Relaxed structures: In4AlAs2Sb3

In In4AlAs2Sb3, every As atom was replaced by N or P. Each began in the structure of In4AlAs2Sb3, and the atoms and the lattice relaxed within its symmetry.

In4AlAs2Sb3 (R3m), relaxed in PBEsol (VASP):
{"group": "R3m", "cell": {"a": 4.436, "c": 54.42}, "sites": [["Al", "3a", 0, 0, 0.0048], ["As", "3a", 0, 0, 0.3492], ["As", "3a", 0, 0, 0.7464], ["In", "3a", 0, 0, 0.1989], ["In", "3a", 0, 0, 0.3982], ["In", "3a", 0, 0, 0.6032], ["In", "3a", 0, 0, 0.7946], ["Sb", "3a", 0, 0, 0.1474], ["Sb", "3a", 0, 0, 0.5516], ["Sb", "3a", 0, 0, 0.9557]]}

In4AlP2Sb3 (R3m), relaxed in PBEsol (VASP):
{"group": "R3m", "cell": {"a": 4.365, "c": 53.941}, "sites": [["Al", "3a", 0, 0, 0.0066], ["In", "3a", 0, 0, 0.198], ["In", "3a", 0, 0, 0.3982], ["In", "3a", 0, 0, 0.6036], ["In", "3a", 0, 0, 0.7924], ["P", "3a", 0, 0, 0.3505], ["P", "3a", 0, 0, 0.7454], ["Sb", "3a", 0, 0, 0.1463], ["Sb", "3a", 0, 0, 0.5518], ["Sb", "3a", 0, 0, 0.9572]]}

In4AlP2Sb3 (Cm), held on the lattice of In4AlAs2Sb3, relaxed in PBEsol (VASP):
{"group": "Cm", "cell": {"a": 7.679, "b": 4.434, "c": 18.315, "beta": 98.03}, "sites": [["Al", "2a", 0.0065, 0, 0.0197], ["In", "2a", 0.1039, 0.5, 0.8113], ["In", "2a", 0.1981, 0, 0.5943], ["In", "2a", 0.2925, 0.5, 0.3775], ["In", "2a", 0.3982, 0, 0.1949], ["P", "2a", 0.2454, 0.5, 0.2364], ["P", "2a", 0.3505, 0, 0.0516], ["Sb", "2a", 0.0516, 0.5, 0.6549], ["Sb", "2a", 0.1462, 0, 0.4384], ["Sb", "2a", 0.4571, 0.5, 0.8709]]}
